Relaxed structures: Ge3C2

Films of Ge3C2 with (110) faces were cut to different thicknesses. Each has the bulk's composition, and bare surfaces. The in-plane lattice was held at the bulk's, and all atoms relaxed.

Ge3C2 (Imm2), relaxed in PBEsol:
{"group": "Imm2", "cell": {"a": 3.308, "b": 17.146, "c": 4.783}, "sites": [["C", "4d", 0, 0.1098, 0.7514], ["C", "4d", 0, 0.2931, 0.7555], ["Ge", "2a", 0, 0, 0.9129], ["Ge", "2b", 0, 0.5, 0.7591], ["Ge", "4d", 0, 0.2008, 0.0146], ["Ge", "4d", 0, 0.3825, 0.0174]]}

The (110) surface of Ge3C2 (Imm2), 4.9 Å film, relaxed in r2SCAN:
15
Lattice="9.0106 -0.0094 0 -1.2623 4.6087 0 0 0 17.5525" pbc="T T F"
Ge -0.044 1.735 6.292
Ge 3.576 0.957 6.807
C 7.863 0.495 7.45
C 1.634 1.278 7.463
Ge 5.094 3.729 7.739
C 3.215 4.407 8.237
Ge -0.75 4.504 8.476
Ge 2.231 2.689 8.774
Ge 7.659 1.972 8.936
C 5.804 2.669 9.337
Ge 4.597 1.095 9.782
C 8.704 0.72 10.147
C 2.775 1.613 10.275
Ge 5.81 4.212 10.665
Ge 1.467 0.632 11.265

The (110) surface of Ge3C2 (Imm2), 4.9 Å film, relaxed in PBEsol:
15
Lattice="9.0518 -0.0003 0 -1.2634 4.6132 0 0 0 17.5525" pbc="T T F"
Ge -0.065 1.818 6.372
Ge 3.594 1.048 6.87
C 7.898 0.482 7.441
C 1.639 1.307 7.469
Ge 5.116 3.746 7.751
C 3.235 4.415 8.234
Ge -0.715 4.481 8.439
Ge 2.173 2.746 8.821
Ge 7.693 1.938 8.935
C 5.842 2.666 9.323
Ge 4.61 1.115 9.761
C 8.772 0.686 10.129
C 2.79 1.615 10.271
Ge 5.853 4.216 10.64
Ge 1.506 0.53 11.189

The (110) surface of Ge3C2 (Imm2), 8.1 Å film, relaxed in r2SCAN:
25
Lattice="9.0106 -0.0094 0 -1.2623 4.6087 0 0 0 20.8004" pbc="T T F"
Ge 0.485 0.552 6.309
Ge 3.932 1.448 6.842
C 2.04 1.62 6.983
C 7.959 0.448 7.697
Ge 5.139 3.728 7.847
C 4.57 0.016 8.096
Ge 2.035 3.068 8.307
Ge -0.353 3.873 8.475
Ge 7.509 1.859 9.106
C 5.68 2.671 9.476
Ge 4.419 1.148 9.785
C 2.538 2.021 9.999
Ge 1.113 0.66 10.4
C 8.203 1.097 10.802
Ge 5.767 3.995 11.015
C 5.169 0.054 11.324
Ge 2.746 3.031 11.694
Ge 0.739 4.171 12.323
Ge 8.101 2.255 12.494
C 6.213 2.943 12.705
Ge 5.095 1.238 12.954
C 3.077 1.586 13.104
C -0.178 1.016 13.82
Ge 6.029 4.501 13.959
Ge 1.704 0.884 14.49

The (110) surface of Ge3C2 (Imm2), 8.1 Å film, relaxed in PBEsol:
25
Lattice="9.0518 -0.0003 0 -1.2634 4.6132 0 0 0 20.8004" pbc="T T F"
Ge 0.464 0.568 6.301
Ge 3.932 1.454 6.859
C 2.025 1.598 7.014
C 7.991 0.438 7.707
Ge 5.151 3.742 7.862
C 4.578 0.015 8.105
Ge 2.041 3.068 8.329
Ge -0.377 3.89 8.464
Ge 7.533 1.858 9.098
C 5.703 2.672 9.475
Ge 4.434 1.15 9.792
C 2.55 2.026 10.009
Ge 1.116 0.67 10.4
C 8.242 1.106 10.792
Ge 5.804 4.005 11.008
C 5.2 0.055 11.325
Ge 2.777 3.035 11.703
Ge 0.76 4.2 12.336
Ge 8.15 2.262 12.472
C 6.258 2.955 12.695
Ge 5.13 1.257 12.939
C 3.107 1.58 13.093
C -0.14 1.005 13.787
Ge 6.081 4.523 13.941
Ge 1.728 0.913 14.498

The (110) surface of Ge3C2 (Imm2), 11.4 Å film, relaxed in r2SCAN:
35
Lattice="9.0106 -0.0094 0 -1.2623 4.6087 0 0 0 24.0482" pbc="T T F"
Ge 0.416 0.593 6.262
Ge 3.9 1.44 6.851
C 2.002 1.587 6.984
C 7.912 0.452 7.661
Ge 5.112 3.738 7.851
C 4.548 0.011 8.111
Ge 2.028 3.052 8.319
Ge -0.371 3.867 8.381
Ge 7.48 1.855 9.096
C 5.655 2.683 9.476
Ge 4.424 1.157 9.787
C 2.562 2.007 10.019
Ge 1.091 0.643 10.287
C 8.169 0.988 10.764
Ge 5.747 3.962 11.046
C 5.153 0.12 11.355
Ge 2.739 3.138 11.653
Ge 0.554 3.879 12.024
Ge 8.062 2.119 12.395
C 6.26 2.9 12.693
Ge 5.054 1.295 13.002
C 3.223 2.11 13.284
Ge 1.741 0.821 13.761
C -0.22 1.246 14.029
Ge 6.359 4.165 14.261
C 5.784 0.241 14.572
Ge 3.374 3.206 14.952
Ge -0.293 2.418 15.73
Ge 1.359 4.345 15.668
C 6.836 3.116 15.937
Ge 5.714 1.425 16.197
C 3.715 1.776 16.388
C 0.474 1.171 17.065
Ge 7.926 0.066 17.197
Ge 2.341 1.119 17.79

The (110) surface of Ge3C2 (Imm2), 11.4 Å film, relaxed in PBEsol:
35
Lattice="9.0518 -0.0003 0 -1.2634 4.6132 0 0 0 24.0482" pbc="T T F"
Ge 0.363 0.629 6.246
Ge 3.883 1.437 6.874
C 1.967 1.54 7.034
C 7.937 0.447 7.676
Ge 5.121 3.759 7.872
C 4.55 0.005 8.128
Ge 2.031 3.041 8.356
Ge -0.392 3.899 8.363
Ge 7.506 1.86 9.094
C 5.677 2.686 9.478
Ge 4.44 1.156 9.796
C 2.578 2.003 10.039
Ge 1.092 0.651 10.295
C 8.204 0.994 10.761
Ge 5.777 3.97 11.045
C 5.183 0.123 11.359
Ge 2.767 3.144 11.659
Ge 0.565 3.869 12.024
Ge 8.091 2.122 12.389
C 6.288 2.906 12.689
Ge 5.081 1.3 13.003
C 3.245 2.115 13.286
Ge 1.75 0.832 13.753
C -0.217 1.239 14.011
Ge 6.401 4.173 14.251
C 5.82 0.245 14.569
Ge 3.405 3.214 14.954
Ge -0.275 2.412 15.694
Ge 1.381 4.39 15.685
C 6.891 3.128 15.921
Ge 5.752 1.451 16.175
C 3.75 1.775 16.372
C 0.538 1.155 17.016
Ge 7.996 0.086 17.174
Ge 2.38 1.178 17.805
